Relaxed structures: In2GaAlN4

In In2GaAlN4, every N atom was replaced by P or As. Each began in the structure of In2GaAlN4, and the atoms and the lattice relaxed within its symmetry.

In2GaAlN4 (P3m1), relaxed in r2SCAN (our DFT code):
{"group": "P3m1", "cell": {"a": 3.336, "c": 10.953}, "sites": [["Al", "1b", "1/3", "2/3", 0.4869], ["Ga", "1a", 0, 0, 0.2603], ["In", "1a", 0, 0, 0.7359], ["In", "1b", "1/3", "2/3", 0.0091], ["N", "1a", 0, 0, 0.0846], ["N", "1a", 0, 0, 0.5359], ["N", "1b", "1/3", "2/3", 0.3152], ["N", "1b", "1/3", "2/3", 0.813]]}

In2GaAlN4 (P3m1), relaxed in LDA (VASP):
{"group": "P3m1", "cell": {"a": 3.307, "c": 10.861}, "sites": [["Al", "1b", "1/3", "2/3", 0.4875], ["Ga", "1a", 0, 0, 0.26], ["In", "1a", 0, 0, 0.7359], ["In", "1b", "1/3", "2/3", 0.0086], ["N", "1a", 0, 0, 0.0843], ["N", "1a", 0, 0, 0.5365], ["N", "1b", "1/3", "2/3", 0.3148], ["N", "1b", "1/3", "2/3", 0.8131]]}

In2GaAlN4 (P3m1), relaxed in TM (VASP):
{"group": "P3m1", "cell": {"a": 3.334, "c": 10.988}, "sites": [["Al", "1b", "1/3", "2/3", 0.487], ["Ga", "1a", 0, 0, 0.2615], ["In", "1a", 0, 0, 0.7343], ["In", "1b", "1/3", "2/3", 0.0086], ["N", "1a", 0, 0, 0.0858], ["N", "1a", 0, 0, 0.5345], ["N", "1b", "1/3", "2/3", 0.3161], ["N", "1b", "1/3", "2/3", 0.8129]]}

In2GaAlP4 (P3m1), relaxed in r2SCAN (our DFT code):
{"group": "P3m1", "cell": {"a": 4.008, "c": 13.241}, "sites": [["Al", "1b", "1/3", "2/3", 0.4919], ["Ga", "1a", 0, 0, 0.2552], ["In", "1a", 0, 0, 0.7404], ["In", "1b", "1/3", "2/3", 0.0049], ["P", "1a", 0, 0, 0.0767], ["P", "1a", 0, 0, 0.5469], ["P", "1b", "1/3", "2/3", 0.3119], ["P", "1b", "1/3", "2/3", 0.8128]]}

In2GaAlP4 (P3m1), relaxed in TM (VASP):
{"group": "P3m1", "cell": {"a": 3.984, "c": 13.188}, "sites": [["Al", "1b", "1/3", "2/3", 0.4919], ["Ga", "1a", 0, 0, 0.2566], ["In", "1a", 0, 0, 0.7391], ["In", "1b", "1/3", "2/3", 0.0046], ["P", "1a", 0, 0, 0.0778], ["P", "1a", 0, 0, 0.5459], ["P", "1b", "1/3", "2/3", 0.3123], ["P", "1b", "1/3", "2/3", 0.8126]]}

In2GaAlP4 (P3m1), relaxed in LDA (CP2K):
{"group": "P3m1", "cell": {"a": 3.966, "c": 13.107}, "sites": [["Al", "1b", "1/3", "2/3", 0.4923], ["Ga", "1a", 0, 0, 0.2555], ["In", "1a", 0, 0, 0.7402], ["In", "1b", "1/3", "2/3", 0.0045], ["P", "1a", 0, 0, 0.0767], ["P", "1a", 0, 0, 0.547], ["P", "1b", "1/3", "2/3", 0.3119], ["P", "1b", "1/3", "2/3", 0.8127]]}

In2GaAlAs4 (P3m1), relaxed in r2SCAN (our DFT code):
{"group": "P3m1", "cell": {"a": 4.152, "c": 13.718}, "sites": [["Al", "1b", "1/3", "2/3", 0.4926], ["As", "1a", 0, 0, 0.0758], ["As", "1a", 0, 0, 0.5476], ["As", "1b", "1/3", "2/3", 0.3121], ["As", "1b", "1/3", "2/3", 0.8126], ["Ga", "1a", 0, 0, 0.2549], ["In", "1a", 0, 0, 0.7408], ["In", "1b", "1/3", "2/3", 0.0044]]}

In2GaAlAs4 (P3m1), relaxed in LDA (VASP):
{"group": "P3m1", "cell": {"a": 4.112, "c": 13.575}, "sites": [["Al", "1b", "1/3", "2/3", 0.4928], ["As", "1a", 0, 0, 0.0757], ["As", "1a", 0, 0, 0.5481], ["As", "1b", "1/3", "2/3", 0.3114], ["As", "1b", "1/3", "2/3", 0.8126], ["Ga", "1a", 0, 0, 0.2552], ["In", "1a", 0, 0, 0.7408], ["In", "1b", "1/3", "2/3", 0.0042]]}

In2GaAlAs4 (P3m1), relaxed in TM (VASP):
{"group": "P3m1", "cell": {"a": 4.128, "c": 13.662}, "sites": [["Al", "1b", "1/3", "2/3", 0.4925], ["As", "1a", 0, 0, 0.0767], ["As", "1a", 0, 0, 0.5469], ["As", "1b", "1/3", "2/3", 0.3122], ["As", "1b", "1/3", "2/3", 0.8125], ["Ga", "1a", 0, 0, 0.2561], ["In", "1a", 0, 0, 0.7399], ["In", "1b", "1/3", "2/3", 0.0041]]}
